Relaxed structures: Cs2MgH4

A uniaxial stress strained Cs2MgH4 along [100]. Positive strain is tensile. The atoms and the rest of the lattice relaxed, so that the only stress is the imposed one.

Cs2MgH4 (I4/mmm), relaxed in HSE06 (our DFT code):
{"group": "I4/mmm", "cell": {"a": 4.301, "c": 14.976}, "sites": [["Cs", "4e", 0, 0, 0.3563], ["H", "4c", 0, 0.5, 0], ["H", "4e", 0, 0, 0.1297], ["Mg", "2a", 0, 0, 0]]}

Cs2MgH4 (I4/mmm), relaxed in AM05 (SIESTA):
{"group": "I4/mmm", "cell": {"a": 4.313, "c": 15.01}, "sites": [["Cs", "4e", 0, 0, 0.3581], ["H", "4c", 0, 0.5, 0], ["H", "4e", 0, 0, 0.1311], ["Mg", "2a", 0, 0, 0]]}

Cs2MgH4 (I4/mmm), -1.6% uniaxial strain along [100], relaxed in HSE06 (our DFT code):
{"group": "Immm", "cell": {"a": 4.233, "b": 4.323, "c": 15.01}, "sites": [["Cs", "4i", 0, 0, 0.356], ["H", "2b", 0, 0.5, 0.5], ["H", "2d", 0, 0.5, 0], ["H", "4i", 0, 0, 0.1295], ["Mg", "2a", 0, 0, 0]]}

Cs2MgH4 (I4/mmm), -1.6% uniaxial strain along [100], relaxed in PBEsol (our DFT code):
{"group": "Immm", "cell": {"a": 4.168, "b": 4.256, "c": 14.633}, "sites": [["Cs", "4i", 0, 0, 0.3538], ["H", "2b", 0, 0.5, 0.5], ["H", "2d", 0, 0.5, 0], ["H", "4i", 0, 0, 0.1329], ["Mg", "2a", 0, 0, 0]]}

Cs2MgH4 (I4/mmm), -1.6% uniaxial strain along [100], relaxed in r2SCAN (our DFT code):
{"group": "Immm", "cell": {"a": 4.223, "b": 4.316, "c": 14.881}, "sites": [["Cs", "4i", 0, 0, 0.3532], ["H", "2b", 0, 0.5, 0.5], ["H", "2d", 0, 0.5, 0], ["H", "4i", 0, 0, 0.1303], ["Mg", "2a", 0, 0, 0]]}

Cs2MgH4 (I4/mmm), -1.6% uniaxial strain along [100], relaxed in LDA (GPAW):
{"group": "Immm", "cell": {"a": 4.096, "b": 4.184, "c": 14.292}, "sites": [["Cs", "4i", 0, 0, 0.3512], ["H", "2b", 0, 0.5, 0.5], ["H", "2d", 0, 0.5, 0], ["H", "4i", 0, 0, 0.1345], ["Mg", "2a", 0, 0, 0]]}

Cs2MgH4 (I4/mmm), -1.6% uniaxial strain along [100], relaxed in AM05 (SIESTA):
{"group": "Immm", "cell": {"a": 4.244, "b": 4.33, "c": 15.05}, "sites": [["Cs", "4i", 0, 0, 0.3578], ["H", "2b", 0, 0.5, 0.5], ["H", "2d", 0, 0.5, 0], ["H", "4i", 0, 0, 0.1309], ["Mg", "2a", 0, 0, 0]]}

Cs2MgH4 (I4/mmm), -0.8% uniaxial strain along [100], relaxed in HSE06 (our DFT code):
{"group": "Immm", "cell": {"a": 4.267, "b": 4.312, "c": 14.992}, "sites": [["Cs", "4i", 0, 0, 0.3561], ["H", "2b", 0, 0.5, 0.5], ["H", "2d", 0, 0.5, 0], ["H", "4i", 0, 0, 0.1296], ["Mg", "2a", 0, 0, 0]]}

Cs2MgH4 (I4/mmm), -0.8% uniaxial strain along [100], relaxed in r2SCAN (our DFT code):
{"group": "Immm", "cell": {"a": 4.258, "b": 4.304, "c": 14.864}, "sites": [["Cs", "4i", 0, 0, 0.3534], ["H", "2b", 0, 0.5, 0.5], ["H", "2d", 0, 0.5, 0], ["H", "4i", 0, 0, 0.1304], ["Mg", "2a", 0, 0, 0]]}

Cs2MgH4 (I4/mmm), -0.8% uniaxial strain along [100], relaxed in LDA (GPAW):
{"group": "Immm", "cell": {"a": 4.13, "b": 4.173, "c": 14.276}, "sites": [["Cs", "4i", 0, 0, 0.3514], ["H", "2b", 0, 0.5, 0.5], ["H", "2d", 0, 0.5, 0], ["H", "4i", 0, 0, 0.1346], ["Mg", "2a", 0, 0, 0]]}

Cs2MgH4 (I4/mmm), -0.8% uniaxial strain along [100], relaxed in AM05 (SIESTA):
{"group": "Immm", "cell": {"a": 4.279, "b": 4.321, "c": 15.03}, "sites": [["Cs", "4i", 0, 0, 0.358], ["H", "2b", 0, 0.5, 0.5], ["H", "2d", 0, 0.5, 0], ["H", "4i", 0, 0, 0.131], ["Mg", "2a", 0, 0, 0]]}

Cs2MgH4 (I4/mmm), +0.8% uniaxial strain along [100], relaxed in HSE06 (our DFT code):
{"group": "Immm", "cell": {"a": 4.291, "b": 4.336, "c": 14.952}, "sites": [["Cs", "4i", 0, 0, 0.3563], ["H", "2b", 0, 0.5, 0.5], ["H", "2d", 0, 0.5, 0], ["H", "4i", 0, 0, 0.1298], ["Mg", "2a", 0, 0, 0]]}

Cs2MgH4 (I4/mmm), +0.8% uniaxial strain along [100], relaxed in r2SCAN (our DFT code):
{"group": "Immm", "cell": {"a": 4.282, "b": 4.327, "c": 14.826}, "sites": [["Cs", "4i", 0, 0, 0.3537], ["H", "2b", 0, 0.5, 0.5], ["H", "2d", 0, 0.5, 0], ["H", "4i", 0, 0, 0.1306], ["Mg", "2a", 0, 0, 0]]}

Cs2MgH4 (I4/mmm), +0.8% uniaxial strain along [100], relaxed in LDA (GPAW):
{"group": "Immm", "cell": {"a": 4.153, "b": 4.196, "c": 14.245}, "sites": [["Cs", "4i", 0, 0, 0.3517], ["H", "2b", 0, 0.5, 0.5], ["H", "2d", 0, 0.5, 0], ["H", "4i", 0, 0, 0.1348], ["Mg", "2a", 0, 0, 0]]}

Cs2MgH4 (I4/mmm), +0.8% uniaxial strain along [100], relaxed in AM05 (SIESTA):
{"group": "Immm", "cell": {"a": 4.305, "b": 4.348, "c": 14.984}, "sites": [["Cs", "4i", 0, 0, 0.3581], ["H", "2b", 0, 0.5, 0.5], ["H", "2d", 0, 0.5, 0], ["H", "4i", 0, 0, 0.1313], ["Mg", "2a", 0, 0, 0]]}

Cs2MgH4 (I4/mmm), +1.6% uniaxial strain along [100], relaxed in HSE06 (our DFT code):
{"group": "Immm", "cell": {"a": 4.282, "b": 4.37, "c": 14.924}, "sites": [["Cs", "4i", 0, 0, 0.3564], ["H", "2b", 0, 0.5, 0.5], ["H", "2d", 0, 0.5, 0], ["H", "4i", 0, 0, 0.13], ["Mg", "2a", 0, 0, 0]]}

Cs2MgH4 (I4/mmm), +1.6% uniaxial strain along [100], relaxed in PBEsol (our DFT code):
{"group": "Immm", "cell": {"a": 4.217, "b": 4.304, "c": 14.563}, "sites": [["Cs", "4i", 0, 0, 0.3544], ["H", "2b", 0, 0.5, 0.5], ["H", "2d", 0, 0.5, 0], ["H", "4i", 0, 0, 0.1333], ["Mg", "2a", 0, 0, 0]]}

Cs2MgH4 (I4/mmm), +1.6% uniaxial strain along [100], relaxed in r2SCAN (our DFT code):
{"group": "Immm", "cell": {"a": 4.272, "b": 4.361, "c": 14.808}, "sites": [["Cs", "4i", 0, 0, 0.3538], ["H", "2b", 0, 0.5, 0.5], ["H", "2d", 0, 0.5, 0], ["H", "4i", 0, 0, 0.1307], ["Mg", "2a", 0, 0, 0]]}

Cs2MgH4 (I4/mmm), +1.6% uniaxial strain along [100], relaxed in LDA (GPAW):
{"group": "Immm", "cell": {"a": 4.143, "b": 4.229, "c": 14.23}, "sites": [["Cs", "4i", 0, 0, 0.3519], ["H", "2b", 0, 0.5, 0.5], ["H", "2d", 0, 0.5, 0], ["H", "4i", 0, 0, 0.1349], ["Mg", "2a", 0, 0, 0]]}

Cs2MgH4 (I4/mmm), +1.6% uniaxial strain along [100], relaxed in AM05 (SIESTA):
{"group": "Immm", "cell": {"a": 4.298, "b": 4.382, "c": 14.953}, "sites": [["Cs", "4i", 0, 0, 0.3581], ["H", "2b", 0, 0.5, 0.5], ["H", "2d", 0, 0.5, 0], ["H", "4i", 0, 0, 0.1315], ["Mg", "2a", 0, 0, 0]]}

Cs2MgH4 (I4/mmm), +1.6% uniaxial strain along [100], other dimensions held, relaxed in HSE06 (our DFT code):
{"group": "Immm", "cell": {"a": 4.301, "b": 4.37, "c": 14.978}, "sites": [["Cs", "4i", 0, 0, 0.3569], ["H", "2b", 0, 0.5, 0.5], ["H", "2d", 0, 0.5, 0], ["H", "4i", 0, 0, 0.1296], ["Mg", "2a", 0, 0, 0]]}

Cs2MgH4 (I4/mmm), +1.6% uniaxial strain along [100], other dimensions held, relaxed in PBEsol (our DFT code):
{"group": "Immm", "cell": {"a": 4.236, "b": 4.304, "c": 14.596}, "sites": [["Cs", "4i", 0, 0, 0.3547], ["H", "2b", 0, 0.5, 0.5], ["H", "2d", 0, 0.5, 0], ["H", "4i", 0, 0, 0.1331], ["Mg", "2a", 0, 0, 0]]}

Cs2MgH4 (I4/mmm), +1.6% uniaxial strain along [100], other dimensions held, relaxed in r2SCAN (our DFT code):
{"group": "Immm", "cell": {"a": 4.292, "b": 4.361, "c": 14.847}, "sites": [["Cs", "4i", 0, 0, 0.3542], ["H", "2b", 0, 0.5, 0.5], ["H", "2d", 0, 0.5, 0], ["H", "4i", 0, 0, 0.1304], ["Mg", "2a", 0, 0, 0]]}

Cs2MgH4 (I4/mmm), +1.6% uniaxial strain along [100], other dimensions held, relaxed in LDA (GPAW):
{"group": "Immm", "cell": {"a": 4.163, "b": 4.229, "c": 14.258}, "sites": [["Cs", "4i", 0, 0, 0.3523], ["H", "2b", 0, 0.5, 0.5], ["H", "2d", 0, 0.5, 0], ["H", "4i", 0, 0, 0.1348], ["Mg", "2a", 0, 0, 0]]}

Cs2MgH4 (I4/mmm), +1.6% uniaxial strain along [100], other dimensions held, relaxed in AM05 (SIESTA):
{"group": "Immm", "cell": {"a": 4.313, "b": 4.382, "c": 15.003}, "sites": [["Cs", "4i", 0, 0, 0.3586], ["H", "2b", 0, 0.5, 0.5], ["H", "2d", 0, 0.5, 0], ["H", "4i", 0, 0, 0.1311], ["Mg", "2a", 0, 0, 0]]}
